Relaxed structures: Sc6ZnGeN8

In Sc6ZnGeN8, every Sc atom was replaced by Y or In. Each began in the structure of Sc6ZnGeN8, and the atoms and the lattice relaxed within its symmetry.

Sc6ZnGeN8 (P-42m), relaxed in PBEsol (our DFT code):
{"group": "P-42m", "cell": {"a": 4.784, "c": 9.441}, "sites": [["Ge", "1a", 0, 0, 0], ["N", "4n", 0.2333, 0.2333, 0.8873], ["N", "4n", 0.2524, 0.2524, 0.3703], ["Sc", "1b", 0.5, 0.5, 0.5], ["Sc", "1d", 0.5, 0.5, 0], ["Sc", "4m", 0, 0.5, 0.2509], ["Zn", "1c", 0, 0, 0.5]]}

Sc6ZnGeN8 (P-42m), relaxed in vdW-DF2 (VASP):
{"group": "P-42m", "cell": {"a": 4.908, "c": 9.727}, "sites": [["Ge", "1a", 0, 0, 0], ["N", "4n", 0.235, 0.235, 0.8864], ["N", "4n", 0.2564, 0.2564, 0.3681], ["Sc", "1b", 0.5, 0.5, 0.5], ["Sc", "1d", 0.5, 0.5, 0], ["Sc", "4m", 0, 0.5, 0.2506], ["Zn", "1c", 0, 0, 0.5]]}

Sc6ZnGeN8 (P-42m), relaxed in r2SCAN+D3(BJ) (our DFT code):
{"group": "P-42m", "cell": {"a": 4.789, "c": 9.463}, "sites": [["Ge", "1a", 0, 0, 0], ["N", "4n", 0.2322, 0.2322, 0.888], ["N", "4n", 0.2524, 0.2524, 0.3701], ["Sc", "1b", 0.5, 0.5, 0.5], ["Sc", "1d", 0.5, 0.5, 0], ["Sc", "4m", 0, 0.5, 0.2506], ["Zn", "1c", 0, 0, 0.5]]}

Y6ZnGeN8 (P-42m), relaxed in PBEsol (our DFT code):
{"group": "P-42m", "cell": {"a": 5.076, "c": 10.031}, "sites": [["Ge", "1a", 0, 0, 0], ["N", "4n", 0.223, 0.223, 0.8935], ["N", "4n", 0.2441, 0.2441, 0.3737], ["Y", "1b", 0.5, 0.5, 0.5], ["Y", "1d", 0.5, 0.5, 0], ["Y", "4m", 0, 0.5, 0.2485], ["Zn", "1c", 0, 0, 0.5]]}

Y6ZnGeN8 (P-42m), relaxed in vdW-DF2 (VASP):
{"group": "P-42m", "cell": {"a": 5.226, "c": 10.351}, "sites": [["Ge", "1a", 0, 0, 0], ["N", "4n", 0.2251, 0.2251, 0.8927], ["N", "4n", 0.2501, 0.2501, 0.3703], ["Y", "1b", 0.5, 0.5, 0.5], ["Y", "1d", 0.5, 0.5, 0], ["Y", "4m", 0, 0.5, 0.2479], ["Zn", "1c", 0, 0, 0.5]]}

Y6ZnGeN8 (P-42m), relaxed in r2SCAN+D3(BJ) (our DFT code):
{"group": "P-42m", "cell": {"a": 5.09, "c": 10.063}, "sites": [["Ge", "1a", 0, 0, 0], ["N", "4n", 0.2218, 0.2218, 0.8943], ["N", "4n", 0.2442, 0.2442, 0.3734], ["Y", "1b", 0.5, 0.5, 0.5], ["Y", "1d", 0.5, 0.5, 0], ["Y", "4m", 0, 0.5, 0.2482], ["Zn", "1c", 0, 0, 0.5]]}

In6ZnGeN8 (P-42m), relaxed in PBEsol (our DFT code):
{"group": "P-42m", "cell": {"a": 4.87, "c": 9.726}, "sites": [["Ge", "1a", 0, 0, 0], ["In", "1b", 0.5, 0.5, 0.5], ["In", "1d", 0.5, 0.5, 0], ["In", "4m", 0, 0.5, 0.2517], ["N", "4n", 0.2267, 0.2267, 0.8891], ["N", "4n", 0.2426, 0.2426, 0.3763], ["Zn", "1c", 0, 0, 0.5]]}

In6ZnGeN8 (P-42m), relaxed in vdW-DF2 (VASP):
{"group": "P-42m", "cell": {"a": 5.038, "c": 10.076}, "sites": [["Ge", "1a", 0, 0, 0], ["In", "1b", 0.5, 0.5, 0.5], ["In", "1d", 0.5, 0.5, 0], ["In", "4m", 0, 0.5, 0.252], ["N", "4n", 0.2266, 0.2266, 0.8887], ["N", "4n", 0.2443, 0.2443, 0.3757], ["Zn", "1c", 0, 0, 0.5]]}

In6ZnGeN8 (P-42m), relaxed in r2SCAN+D3(BJ) (our DFT code):
{"group": "P-42m", "cell": {"a": 4.866, "c": 9.712}, "sites": [["Ge", "1a", 0, 0, 0], ["In", "1b", 0.5, 0.5, 0.5], ["In", "1d", 0.5, 0.5, 0], ["In", "4m", 0, 0.5, 0.2513], ["N", "4n", 0.226, 0.226, 0.8898], ["N", "4n", 0.2433, 0.2433, 0.3756], ["Zn", "1c", 0, 0, 0.5]]}

In6ZnGeN8 (P-42m), held on the lattice of Sc6ZnGeN8, relaxed in r2SCAN (our DFT code):
{"group": "P-42m", "cell": {"a": 4.805, "c": 9.502}, "sites": [["Ge", "1a", 0, 0, 0], ["In", "1b", 0.5, 0.5, 0.5], ["In", "1d", 0.5, 0.5, 0], ["In", "4m", 0, 0.5, 0.2514], ["N", "4n", 0.2264, 0.2264, 0.8896], ["N", "4n", 0.2421, 0.2421, 0.3764], ["Zn", "1c", 0, 0, 0.5]]}

In6ZnGeN8 (P-42m), held on the lattice of Sc6ZnGeN8, relaxed in PBEsol (our DFT code):
{"group": "P-42m", "cell": {"a": 4.784, "c": 9.442}, "sites": [["Ge", "1a", 0, 0, 0], ["In", "1b", 0.5, 0.5, 0.5], ["In", "1d", 0.5, 0.5, 0], ["In", "4m", 0, 0.5, 0.2517], ["N", "4n", 0.2271, 0.2271, 0.889], ["N", "4n", 0.2411, 0.2411, 0.3772], ["Zn", "1c", 0, 0, 0.5]]}

In6ZnGeN8 (P-42m), held on the lattice of Sc6ZnGeN8, relaxed in vdW-DF2 (VASP):
{"group": "P-42m", "cell": {"a": 4.908, "c": 9.727}, "sites": [["Ge", "1a", 0, 0, 0], ["In", "1b", 0.5, 0.5, 0.5], ["In", "1d", 0.5, 0.5, 0], ["In", "4m", 0, 0.5, 0.2519], ["N", "4n", 0.227, 0.227, 0.8888], ["N", "4n", 0.2424, 0.2424, 0.3766], ["Zn", "1c", 0, 0, 0.5]]}

In6ZnGeN8 (P-42m), held on the lattice of Sc6ZnGeN8, relaxed in r2SCAN+D3(BJ) (our DFT code):
{"group": "P-42m", "cell": {"a": 4.789, "c": 9.463}, "sites": [["Ge", "1a", 0, 0, 0], ["In", "1b", 0.5, 0.5, 0.5], ["In", "1d", 0.5, 0.5, 0], ["In", "4m", 0, 0.5, 0.2514], ["N", "4n", 0.2264, 0.2264, 0.8896], ["N", "4n", 0.2419, 0.2419, 0.3765], ["Zn", "1c", 0, 0, 0.5]]}
